Relaxed structures: Ti8V3CrIr4

In Ti8V3CrIr4, every Ti atom was replaced by Mn, Zr, Hf or Ta. Each began in the structure of Ti8V3CrIr4, and the atoms and the lattice relaxed within its symmetry.

Ti8V3CrIr4 (Pm-3m), spin-polarized, relaxed in r2SCAN (VASP):
{"group": "Pm-3m", "cell": {"a": 6.201}, "sites": [["Cr", "1b", 0.5, 0.5, 0.5], ["Ir", "1a", 0, 0, 0], ["Ir", "3c", 0, 0.5, 0.5], ["Ti", "8g", 0.255, 0.255, 0.255], ["V", "3d", 0, 0, 0.5]]}

Mn8V3CrIr4 (Pm-3m), spin-polarized, relaxed in PBEsol (VASP) (doubtful):
{"group": "Pm-3m", "cell": {"a": 5.89}, "sites": [["Cr", "1b", 0.5, 0.5, 0.5], ["Ir", "1a", 0, 0, 0], ["Ir", "3c", 0, 0.5, 0.5], ["Mn", "8g", 0.2502, 0.2502, 0.2502], ["V", "3d", 0, 0, 0.5]]}

Zr8V3CrIr4 (Pm-3m), spin-polarized, relaxed in PBEsol (VASP):
{"group": "Pm-3m", "cell": {"a": 6.502}, "sites": [["Cr", "1b", 0.5, 0.5, 0.5], ["Ir", "1a", 0, 0, 0], ["Ir", "3c", 0, 0.5, 0.5], ["V", "3d", 0, 0, 0.5], ["Zr", "8g", 0.2521, 0.2521, 0.2521]]}

Hf8V3CrIr4 (Pm-3m), spin-polarized, relaxed in PBEsol (VASP):
{"group": "Pm-3m", "cell": {"a": 6.448}, "sites": [["Cr", "1b", 0.5, 0.5, 0.5], ["Hf", "8g", 0.2524, 0.2524, 0.2524], ["Ir", "1a", 0, 0, 0], ["Ir", "3c", 0, 0.5, 0.5], ["V", "3d", 0, 0, 0.5]]}

Ta8V3CrIr4 (Pm-3m), relaxed in PBEsol (VASP):
{"group": "Pm-3m", "cell": {"a": 6.266}, "sites": [["Cr", "1b", 0.5, 0.5, 0.5], ["Ir", "1a", 0, 0, 0], ["Ir", "3c", 0, 0.5, 0.5], ["Ta", "8g", 0.2504, 0.2504, 0.2504], ["V", "3d", 0, 0, 0.5]]}

Mn8V3CrIr4 (Pm-3m), held on the lattice of Ti8V3CrIr4, spin-polarized, relaxed in r2SCAN (VASP) (doubtful):
{"group": "Pm-3m", "cell": {"a": 6.201}, "sites": [["Cr", "1b", 0.5, 0.5, 0.5], ["Ir", "1a", 0, 0, 0], ["Ir", "3c", 0, 0.5, 0.5], ["Mn", "8g", 0.2458, 0.2458, 0.2458], ["V", "3d", 0, 0, 0.5]]}

Mn8V3CrIr4 (Pm-3m), held on the lattice of Ti8V3CrIr4, spin-polarized, relaxed in PBEsol (VASP) (doubtful):
{"group": "Pm-3m", "cell": {"a": 6.113}, "sites": [["Cr", "1b", 0.5, 0.5, 0.5], ["Ir", "1a", 0, 0, 0], ["Ir", "3c", 0, 0.5, 0.5], ["Mn", "8g", 0.2492, 0.2492, 0.2492], ["V", "3d", 0, 0, 0.5]]}
